Relaxed structures: HfNb2Si2C5

In HfNb2Si2C5, every Nb atom was replaced by Ta or W. Each began in the structure of HfNb2Si2C5, and the atoms and the lattice relaxed within its symmetry.

HfNb2Si2C5 (R3m), relaxed in optPBE-vdW (VASP):
{"group": "R3m", "cell": {"a": 3.304, "c": 42.067}, "sites": [["C", "3a", 0, 0, 0.0012], ["C", "3a", 0, 0, 0.131], ["C", "3a", 0, 0, 0.405], ["C", "3a", 0, 0, 0.5931], ["C", "3a", 0, 0, 0.8684], ["Hf", "3a", 0, 0, 0.948], ["Nb", "3a", 0, 0, 0.3525], ["Nb", "3a", 0, 0, 0.8172], ["Si", "3a", 0, 0, 0.0845], ["Si", "3a", 0, 0, 0.5489]]}

HfTa2Si2C5 (R3m), relaxed in PBEsol (VASP):
{"group": "R3m", "cell": {"a": 3.273, "c": 41.545}, "sites": [["C", "3a", 0, 0, 0.0014], ["C", "3a", 0, 0, 0.1311], ["C", "3a", 0, 0, 0.4048], ["C", "3a", 0, 0, 0.5933], ["C", "3a", 0, 0, 0.8684], ["Hf", "3a", 0, 0, 0.948], ["Si", "3a", 0, 0, 0.0844], ["Si", "3a", 0, 0, 0.5488], ["Ta", "3a", 0, 0, 0.3526], ["Ta", "3a", 0, 0, 0.8172]]}

HfTa2Si2C5 (R3m), relaxed in optPBE-vdW (VASP):
{"group": "R3m", "cell": {"a": 3.306, "c": 42.055}, "sites": [["C", "3a", 0, 0, 0.1317], ["C", "3a", 0, 0, 0.4068], ["C", "3a", 0, 0, 0.5952], ["C", "3a", 0, 0, 0.869], ["C", "3a", 0, 0, 0.9986], ["Hf", "3a", 0, 0, 0.052], ["Si", "3a", 0, 0, 0.451], ["Si", "3a", 0, 0, 0.9154], ["Ta", "3a", 0, 0, 0.1828], ["Ta", "3a", 0, 0, 0.6474]]}

HfW2Si2C5 (R3m), relaxed in PBEsol (VASP):
{"group": "R3m", "cell": {"a": 3.184, "c": 42.132}, "sites": [["C", "3a", 0, 0, 0.1325], ["C", "3a", 0, 0, 0.4074], ["C", "3a", 0, 0, 0.5957], ["C", "3a", 0, 0, 0.8695], ["C", "3a", 0, 0, 0.9986], ["Hf", "3a", 0, 0, 0.0515], ["Si", "3a", 0, 0, 0.4515], ["Si", "3a", 0, 0, 0.9155], ["W", "3a", 0, 0, 0.1822], ["W", "3a", 0, 0, 0.6457]]}

HfW2Si2C5 (R3m), relaxed in optPBE-vdW (VASP):
{"group": "R3m", "cell": {"a": 3.218, "c": 42.571}, "sites": [["C", "3a", 0, 0, 0.0013], ["C", "3a", 0, 0, 0.1305], ["C", "3a", 0, 0, 0.4044], ["C", "3a", 0, 0, 0.5925], ["C", "3a", 0, 0, 0.8677], ["Hf", "3a", 0, 0, 0.9484], ["Si", "3a", 0, 0, 0.0846], ["Si", "3a", 0, 0, 0.5486], ["W", "3a", 0, 0, 0.3542], ["W", "3a", 0, 0, 0.8178]]}
